CoRu3Si8 (Pmmm)

This crystal was built from CoNi3Si8 (Pmmm; itself made from NiSi2 by substitution) by replacing Ni by Ru.

Method
Structure relaxed by PBEsol in the program VASP. Relaxed separately: the machine-learned potential MACE-MPA-0.

Computing times, on virtual CPUs of a shared server
Method | k-points | One run
PBEsol (VASP) | 8×6×4 | 3.8 min on 1 CPU
r2SCAN+rVV10 (VASP) | 8×6×4 | 7.5 min on 6 CPUs
MACE-MPA-0 | n/a | under 1 s on 1 CPU
One run is the wall time to compute the 12-atom cell from scratch, at fixed geometry with those k-points, plus any analysis of its bands, orbitals and charges, which differs between methods.

The cell's proportions changed by 24% as it relaxed. A machine-learned potential finds that this structure, once disturbed, distorts and gains at least 68 meV per atom. The density of states is a broadened average over interpolated bands, and can be 20% or more from the value at the Fermi level itself. The properties listed below are for a state with no moment on Co.

Structure
The crystal is orthorhombic (Pmmm). Its primitive cell in extended XYZ format, in Å:
12
Lattice="3.8797 0 0 0 6.1754 0 0 0 7.0185" pbc="T T T"
Si 1.94 4.586 0
Si 1.94 1.59 0
Si 0 1.617 5.215
Si 0 4.558 5.215
Si 1.94 4.949 3.509
Si 1.94 1.227 3.509
Si 0 1.617 1.804
Si 0 4.558 1.804
Co 0 0 3.509
Ru 0 0 0
Ru 1.94 3.088 4.995
Ru 1.94 3.088 2.024

Properties
Method | Formation energy (eV/atom) | Volume per atom (Å³) | Bulk modulus (GPa) | Density of states within 0.4 eV of E_F (states/eV per atom)
PBEsol | −0.422 | 14.01 | n/a | 0.38
MACE-MPA-0 | −0.384 | 14.39 | 175 | n/a

It has no band gap in PBEsol.

Stability
At 0 K, MACE-MPA-0 finds a vibration that is very soft or unstable.